Relaxed structures: HgSbP

In HgSbP, every Hg atom was replaced by Zn or Cd. Each began in the structure of HgSbP, and the atoms and the lattice relaxed within its symmetry.

HgSbP (P3m1), relaxed in rVV10 (our DFT code):
{"group": "P3m1", "cell": {"a": 3.801, "c": 7.057}, "sites": [["Hg", "1a", 0, 0, 0.0096], ["P", "1b", "1/3", "2/3", 0.3825], ["Sb", "1c", "2/3", "1/3", 0.5857]]}

HgSbP (P3m1), relaxed in r2SCAN+rVV10 (our DFT code):
{"group": "P3m1", "cell": {"a": 3.706, "c": 7.125}, "sites": [["Hg", "1a", 0, 0, 0.0132], ["P", "1b", "1/3", "2/3", 0.3823], ["Sb", "1c", "2/3", "1/3", 0.5823]]}

HgSbP (P3m1), relaxed in sX-LDA (VASP):
{"group": "P3m1", "cell": {"a": 3.653, "c": 7.056}, "sites": [["Hg", "1a", 0, 0, 0.0145], ["P", "1b", "1/3", "2/3", 0.3817], ["Sb", "1c", "2/3", "1/3", 0.5816]]}

HgSbP (P3m1), relaxed in optB88-vdW (CP2K):
{"group": "P3m1", "cell": {"a": 3.797, "c": 7.43}, "sites": [["Hg", "1a", 0, 0, 0.0127], ["P", "1b", "1/3", "2/3", 0.3852], ["Sb", "1c", "2/3", "1/3", 0.5798]]}

ZnSbP (P3m1), relaxed in rVV10 (our DFT code):
{"group": "P3m1", "cell": {"a": 3.839, "c": 5.044}, "sites": [["P", "1b", "1/3", "2/3", 0.3062], ["Sb", "1c", "2/3", "1/3", 0.6354], ["Zn", "1a", 0, 0, 0.0361]]}

ZnSbP (P3m1), relaxed in r2SCAN+rVV10 (our DFT code):
{"group": "P3m1", "cell": {"a": 3.73, "c": 4.926}, "sites": [["P", "1b", "1/3", "2/3", 0.3003], ["Sb", "1c", "2/3", "1/3", 0.6416], ["Zn", "1a", 0, 0, 0.0359]]}

CdSbP (P3m1), relaxed in rVV10 (our DFT code):
{"group": "P3m1", "cell": {"a": 3.945, "c": 5.533}, "sites": [["Cd", "1a", 0, 0, 0.0209], ["P", "1b", "1/3", "2/3", 0.3416], ["Sb", "1c", "2/3", "1/3", 0.6153]]}

CdSbP (P3m1), relaxed in r2SCAN+rVV10 (our DFT code):
{"group": "P3m1", "cell": {"a": 3.844, "c": 5.362}, "sites": [["Cd", "1a", 0, 0, 0.0218], ["P", "1b", "1/3", "2/3", 0.3347], ["Sb", "1c", "2/3", "1/3", 0.6213]]}

CdSbP (P3m1), relaxed in sX-LDA (VASP):
{"group": "P3m1", "cell": {"a": 3.781, "c": 5.45}, "sites": [["Cd", "1a", 0, 0, 0.0193], ["P", "1b", "1/3", "2/3", 0.3426], ["Sb", "1c", "2/3", "1/3", 0.6158]]}

CdSbP (P3m1), relaxed in optB88-vdW (CP2K):
{"group": "P3m1", "cell": {"a": 3.95, "c": 5.542}, "sites": [["Cd", "1a", 0, 0, 0.0227], ["P", "1b", "1/3", "2/3", 0.3398], ["Sb", "1c", "2/3", "1/3", 0.6153]]}

ZnSbP (P3m1), held on the lattice of HgSbP, relaxed in rVV10 (our DFT code):
{"group": "P3m1", "cell": {"a": 3.801, "c": 7.058}, "sites": [["P", "1b", "1/3", "2/3", 0.3687], ["Sb", "1c", "2/3", "1/3", 0.5752], ["Zn", "1a", 0, 0, 0.0339]]}

ZnSbP (P3m1), held on the lattice of HgSbP, relaxed in r2SCAN+rVV10 (our DFT code):
{"group": "P3m1", "cell": {"a": 3.707, "c": 7.121}, "sites": [["P", "1b", "1/3", "2/3", 0.3263], ["Sb", "1c", "2/3", "1/3", 0.5443], ["Zn", "1a", 0, 0, 0.1072]]}

ZnSbP (P3m1), held on the lattice of HgSbP, relaxed in optB88-vdW (CP2K):
{"group": "P3m1", "cell": {"a": 3.797, "c": 7.432}, "sites": [["P", "1b", "1/3", "2/3", 0.3687], ["Sb", "1c", "2/3", "1/3", 0.5653], ["Zn", "1a", 0, 0, 0.0438]]}
